Y2PdCu3Ga4 (P-4m2)

The starting structure is a calculated one from the Alexandria database (agm004523350).

How was it computed?
We optimised the atoms and lattice with plane-wave r2SCAN in our DFT code, keeping the symmetry. For comparison we relaxed it with the hybrid HSE06 (our DFT code), PBEsol (our DFT code) and the machine-learned potential PET-OMat-S.

Computing times, on virtual CPUs of a shared AMD EPYC server
Method | k-points | One run
r2SCAN (our DFT code) | 9×9×4 | 1.9 min on 1 CPU
PBEsol (our DFT code) | 9×9×4 | 78 s on 1 CPU
v2-sregTM (VASP) | 9×9×4 | not given
r2SCAN+rVV10 (our DFT code) | 9×9×4 | 62 s on 1 CPU
HSE06 (our DFT code) | 9×9×4 | 96 s on 12 CPUs
HSE12s (our DFT code) | 9×9×4 | 1.7 min on 12 CPUs
PET-OMat-S | n/a | under 1 s on 1 CPU
PBEsol+DMFT (w2dynamics) | 8×8×4 | not given
One run is the wall time to compute the 10-atom cell from scratch, at fixed geometry with those k-points, plus any analysis of its bands, orbitals and charges, which differs between methods. DMFT's k-points and times are for primitive cells, which can have fewer atoms, and one run covers its bands and all the iterations of its loop.

r2SCAN: This metal's shear constants change too much with the k-mesh or smearing to give. HSE06 tends to make a metal's bands too wide and its moments too large, so a GGA is often nearer to measurement. The density of states is a broadened average over interpolated bands, and can be 20% or more from the value at the Fermi level itself.

What does the calculation predict?
Property | r2SCAN | HSE06 | PBEsol | PET-OMat-S
Formation energy (eV/atom) | −0.579 | −0.593 | −0.559 | −0.530
Volume per atom (Å³) | 17.11 | 17.42 | 16.76 | 17.49
Bulk modulus (GPa) | 107 | n/a | 108 | 93
Density of states at E_F (states/eV per atom) | 0.46 | 0.39 | 0.49 | n/a
Highest phonon at Γ (cm⁻¹) | n/a | n/a | 258 | 248

It has no band gap in r2SCAN. It has none in HSE06 or HSE12s either. Dynamical mean-field theory (PBEsol+DMFT in w2dynamics; U = 5.1 eV and J = 0.7 eV on Pd d) describes the paramagnet at 600 K. Such results depend on U and J. The paramagnet is a Fermi liquid. It has a mass enhancement of 1.0 and no large unscreened d moment.

What is known of its stability?
At 0 K, PBEsol finds no imaginary vibration at the zone centre.

Where are the atoms?
The crystal is tetragonal, P-4m2 (No. 115), with a = 4.060 Å, c = 10.378 Å. Its sites are Cu 1b (1/2, 1/2, 0), 2g (1/2, 0, 0.3664); Ga 1c (1/2, 1/2, 1/2), 1d (0, 0, 1/2), 2g (1/2, 0, 0.1376); Y 2g (0, 1/2, 0.2552); Pd 1a (0, 0, 0).